Trigonal NiCuAl4 from first principles

The starting structure is that of Al (Fm-3m), with 1/6 of the Al replaced by Ni and 1/6 of the Al replaced by Cu in one ordered arrangement.

How was it computed?
VASP relaxed the cell in r2SCAN, with PBE PAW potentials (Al, Ni, Cu), a 500 eV cutoff, Gaussian smearing of 0.1 eV. That geometry also served for the hybrid HSE06 (VASP). A copy was also relaxed with PBEsol (GPAW) and the machine-learned potential MACE-MPA-0.

Computing times, on virtual CPUs of a shared Intel Xeon server
Method | k-points | One run
r2SCAN (VASP) | 14×14×3 | not given
r2SCAN (GPAW) | 14×14×3 | 2.8 min on 2 CPUs
PBEsol (GPAW) | 14×14×3 | 84 s on 2 CPUs
MS0 (VASP) | 14×14×3 | not given
HSE03 (VASP) | 14×14×4 | not given
HSE06 (VASP) | 14×14×4 | not given
MACE-MPA-0 | n/a | under 1 s on 1 CPU
One run is the wall time to compute the 6-atom cell from scratch, at fixed geometry with those k-points, plus any analysis of its bands, orbitals and charges, which differs between methods. HSE03 (VASP) takes its exact exchange from every second k-point along each axis. HSE06 (VASP) takes its exact exchange from every second k-point along each axis.

The properties listed below are for a state with no moment on Ni. HSE06 tends to make a metal's bands too wide and its moments too large, so a GGA is often nearer to measurement. The density of states is a broadened average over interpolated bands, and can be 20% or more from the value at the Fermi level itself.

Where are the atoms?
The crystal is trigonal, P-3m1 (No. 164), with a = 2.801 Å, c = 12.226 Å. Its sites are Al 2d (2/3, 1/3, 0.3376), 2d (1/3, 2/3, 0.1501); Ni 1a (0, 0, 0); Cu 1b (0, 0, 1/2).

What is known of its stability?
At 0 K, PBEsol finds no imaginary vibration at the zone centre.

What does the calculation predict?
Formation energy (eV/atom): r2SCAN gives −0.207, PBEsol gives −0.205, MACE-MPA-0 gives −0.196
Volume per atom (Å³): r2SCAN gives 13.85, PBEsol gives 13.99, MACE-MPA-0 gives 14.27
Bulk modulus (GPa): MACE-MPA-0 gives 98
Density of states at E_F (states/eV per atom): r2SCAN gives 0.33, HSE06 gives 0.25, PBEsol gives 0.36
Highest phonon at Γ (cm⁻¹): PBEsol gives 357, MACE-MPA-0 gives 303

It has no band gap in r2SCAN. It has none in HSE03 or HSE06 either.